Computed properties of PtPd3Ge2Si2 (P4mm)

This crystal was modelled from PtNi3Ge2Si2 (Pmm2; itself made from NiSi by substitution) by replacing Ni by Pd.

Structure relaxed by PBEsol in the program GPAW. Relaxed separately: the machine-learned potential PET-OMat-S.

Computing times, on virtual CPUs of a shared Intel Xeon server
Method | k-points | One run
PBEsol (GPAW) | 12×12×4 | 2.4 min on 8 CPUs
r2SCAN (VASP) | 12×12×4 | not given
MGGAC (VASP) | 12×12×4 | not given
PET-OMat-S | n/a | under 1 s on 1 CPU
One run is the wall time to compute the 8-atom cell from scratch, at fixed geometry with those k-points, plus any analysis of its bands, orbitals and charges, which differs between methods.

The density of states is a broadened average over interpolated bands, and can be 20% or more from the value at the Fermi level itself.

The crystal is tetragonal, P4mm (No. 99), with a = 3.414 Å, c = 10.149 Å. Its sites are Si 1a (0, 0, 0.9195), 1b (1/2, 1/2, 0.0806); Pd 1a (0, 0, 0.6760), 1a (0, 0, 0.1590), 1b (1/2, 1/2, 0.3224); Ge 1b (1/2, 1/2, 0.5830), 1a (0, 0, 0.4168); Pt 1b (1/2, 1/2, 0.8427).

Method | Formation energy (eV/atom) | Volume per atom (Å³) | Bulk modulus (GPa) | Density of states at E_F (states/eV per atom)
PBEsol | −0.539 | 14.79 | n/a | 0.27
PET-OMat-S | −0.467 | 15.37 | 136 | n/a

It has no band gap in PBEsol.

At 0 K, PET-OMat-S finds no imaginary vibration in a supercell of 32 atoms.